Relaxed structures: Mg2Zn3O5

One point defect at a time was put into Mg2Zn3O5: Zn-on-Mg antisite (site 1 of 2); Mg-on-Zn antisite (site 1 of 3); Zn vacancy (site 2 of 3). The perfect cell has 30 atoms. Its lattice was held, and the atoms relaxed.

A neutral Zn-on-Mg antisite (site 1 of 2) in Mg2Zn3O5 (Cm), 30-atom cell, relaxed in r2SCAN (VASP):
30
Lattice="-5.3357 -4.8482 0.0083 -5.3357 4.8482 0.0083 3.8911 0 -6.8654" pbc="T T T"
Zn -1.434 -1.618 -6.853
Zn -6.769 0.002 -6.844
O 0.512 -1.6 -6.53
O -4.824 -0.016 -6.522
O 0.525 1.616 -6.511
Mg -4.369 -1.613 -5.478
Mg 0.967 -0.003 -5.487
Zn -4.368 1.616 -5.501
O 2.902 -0.001 -5.151
O -2.434 -1.615 -5.143
O -2.415 1.616 -5.141
Zn -1.937 -3.232 -4.115
Zn -1.942 -0.004 -4.105
Zn -1.942 3.236 -4.105
O -5.325 -1.616 -3.771
O 0.01 0 -3.779
O -5.325 1.616 -3.768
Zn -4.85 -3.232 -2.729
Zn -4.843 -0.003 -2.732
Zn -4.843 3.235 -2.732
O -2.901 -3.232 -2.385
O -2.899 -0.002 -2.376
O -2.899 3.234 -2.376
Mg -2.428 -1.623 -1.383
Mg -7.763 0.007 -1.374
Mg -2.434 1.616 -1.377
O -5.837 -3.232 -1.017
O -5.833 0.002 -1.019
O -5.833 3.23 -1.019
Zn -5.31 1.616 0.007

A neutral Zn-on-Mg antisite (site 1 of 2) in Mg2Zn3O5 (Cm), 30-atom cell, relaxed in PBEsol (VASP):
30
Lattice="-5.3347 -4.8565 0.0106 -5.3347 4.8565 0.0106 3.8934 0 -6.8692" pbc="T T T"
Zn -1.428 -1.621 -6.855
Zn -1.412 1.619 -6.857
Zn -6.763 0.002 -6.844
O 0.515 -1.61 -6.53
O -4.82 -0.009 -6.52
O 0.527 1.619 -6.511
Mg -4.369 -1.613 -5.472
Mg 0.966 -0.006 -5.483
Zn -4.365 1.619 -5.498
O 2.91 -0.002 -5.155
O -2.424 -1.616 -5.145
O -2.412 1.619 -5.142
Zn -1.933 -3.238 -4.125
Zn -1.942 -0.003 -4.107
Zn -1.942 3.241 -4.107
O -5.329 -1.619 -3.759
O 0.006 0 -3.769
O -5.322 1.619 -3.764
Zn -4.849 -3.238 -2.725
Zn -4.843 -0.003 -2.729
Zn -4.843 3.241 -2.729
O -2.9 -3.238 -2.4
O -2.901 -0.003 -2.383
O -2.901 3.241 -2.383
Mg -2.427 -1.628 -1.387
Mg -7.762 0.009 -1.377
Mg -2.436 1.619 -1.381
O -5.83 -3.238 -1.012
O -5.824 0.003 -1.013
O -5.824 3.235 -1.013

A neutral Mg-on-Zn antisite (site 1 of 3) in Mg2Zn3O5 (Cm), 30-atom cell, relaxed in r2SCAN (VASP):
30
Lattice="-5.3357 -4.8482 0.0083 -5.3357 4.8482 0.0083 3.8911 0 -6.8654" pbc="T T T"
Mg -6.762 0 -6.844
O 0.524 -1.617 -6.517
O -4.831 0 -6.511
O 0.524 1.617 -6.517
Mg -4.359 -1.613 -5.488
Mg 0.963 0 -5.487
Mg -4.359 1.613 -5.488
O 2.906 0 -5.17
O -2.426 -1.618 -5.143
O -2.426 1.618 -5.143
Zn -1.942 -3.242 -4.108
Zn -1.94 0 -4.11
Zn -1.942 3.242 -4.108
O -5.323 -1.614 -3.777
O 0.01 0 -3.777
O -5.323 1.614 -3.777
Zn -4.857 -3.226 -2.727
Zn -4.847 0 -2.732
Zn -4.857 3.226 -2.727
O -2.904 -3.236 -2.381
O -2.9 0 -2.379
O -2.904 3.236 -2.381
Mg -2.432 -1.621 -1.385
Mg -7.765 0 -1.366
Mg -2.432 1.621 -1.385
O -5.835 -3.247 -1.008
O -5.832 0 -1.018
O -5.835 3.247 -1.008
Zn -5.313 -1.619 0.006
Zn -5.313 1.619 0.006

A neutral Mg-on-Zn antisite (site 1 of 3) in Mg2Zn3O5 (Cm), 30-atom cell, relaxed in PBEsol (VASP):
30
Lattice="-5.3347 -4.8565 0.0106 -5.3347 4.8565 0.0106 3.8934 0 -6.8692" pbc="T T T"
Mg -6.755 0 -6.845
O 0.526 -1.621 -6.52
O -4.82 0 -6.51
O 0.526 1.621 -6.52
Mg -4.354 -1.615 -5.481
Mg 0.959 0 -5.485
Mg -4.354 1.615 -5.481
O 2.909 0 -5.171
O -2.413 -1.622 -5.142
O -2.413 1.622 -5.142
Zn -1.942 -3.25 -4.114
Zn -1.935 0 -4.113
Zn -1.942 3.25 -4.114
O -5.325 -1.617 -3.766
O 0.007 0 -3.767
O -5.325 1.617 -3.766
Zn -4.859 -3.233 -2.722
Zn -4.847 0 -2.727
Zn -4.859 3.233 -2.722
O -2.907 -3.244 -2.392
O -2.901 0 -2.389
O -2.907 3.244 -2.392
Mg -2.436 -1.626 -1.392
Mg -7.759 0 -1.369
Mg -2.436 1.626 -1.392
O -5.833 -3.247 -1.005
O -5.821 0 -1.01
O -5.833 3.247 -1.005
Zn -5.309 -1.624 0.01
Zn -5.309 1.624 0.01

A neutral Zn vacancy (site 2 of 3) in Mg2Zn3O5 (Cm), 30-atom cell, spin-polarized, relaxed in r2SCAN (VASP):
29
Lattice="-5.3357 -4.8482 0.0083 -5.3357 4.8482 0.0083 3.8911 0 -6.8654" pbc="T T T"
Zn -1.423 -1.605 -6.844
Zn -1.423 1.605 -6.844
O 0.508 -1.628 -6.524
O -4.829 0 -6.506
O 0.508 1.628 -6.524
Mg -4.392 -1.607 -5.475
Mg 0.95 0 -5.528
Mg -4.392 1.607 -5.475
O -2.474 -1.803 -5.252
O -2.474 1.803 -5.252
O 2.918 0 -5.162
Zn -1.94 -3.228 -4.102
Zn -1.94 3.228 -4.102
O -5.336 -1.602 -3.757
O -5.336 1.602 -3.757
O 0.221 0 -3.731
Zn -4.844 -3.224 -2.743
Zn -4.835 0 -2.716
Zn -4.844 3.224 -2.743
O -2.888 -3.234 -2.381
O -2.888 3.234 -2.381
O -3.008 0 -2.207
Mg -2.413 -1.628 -1.382
Mg -7.785 0 -1.366
Mg -2.413 1.628 -1.382
O -5.81 -3.23 -1.028
O -5.85 0 -1.01
O -5.81 3.23 -1.028
Zn -10.657 0 0

A neutral Zn vacancy (site 2 of 3) in Mg2Zn3O5 (Cm), 30-atom cell, spin-polarized, relaxed in PBEsol (VASP):
29
Lattice="-5.3347 -4.8565 0.0106 -5.3347 4.8565 0.0106 3.8934 0 -6.8692" pbc="T T T"
Zn -1.422 -1.612 -6.843
Zn -1.422 1.612 -6.843
O 0.505 -1.632 -6.526
O -4.828 0 -6.504
O 0.505 1.632 -6.526
Mg -4.388 -1.61 -5.468
Mg 0.95 0 -5.525
Mg -4.388 1.61 -5.468
O -2.466 -1.811 -5.258
O -2.466 1.811 -5.258
O -7.739 0 -5.146
Zn -1.938 -3.231 -4.11
Zn -1.938 3.231 -4.11
O -5.337 -1.604 -3.738
O 0.219 0 -3.728
O -5.337 1.604 -3.738
Zn -4.841 -3.24 -2.748
Zn -4.83 0 -2.699
Zn -4.841 3.24 -2.748
O -2.885 -3.237 -2.392
O -2.885 3.237 -2.392
O -3.01 0 -2.212
Mg -2.415 -1.627 -1.387
Mg -7.79 0 -1.369
Mg -2.415 1.627 -1.387
O -5.799 -3.238 -1.028
O -5.849 0 -0.997
O -5.799 3.238 -1.028
Zn -10.654 0 0.005
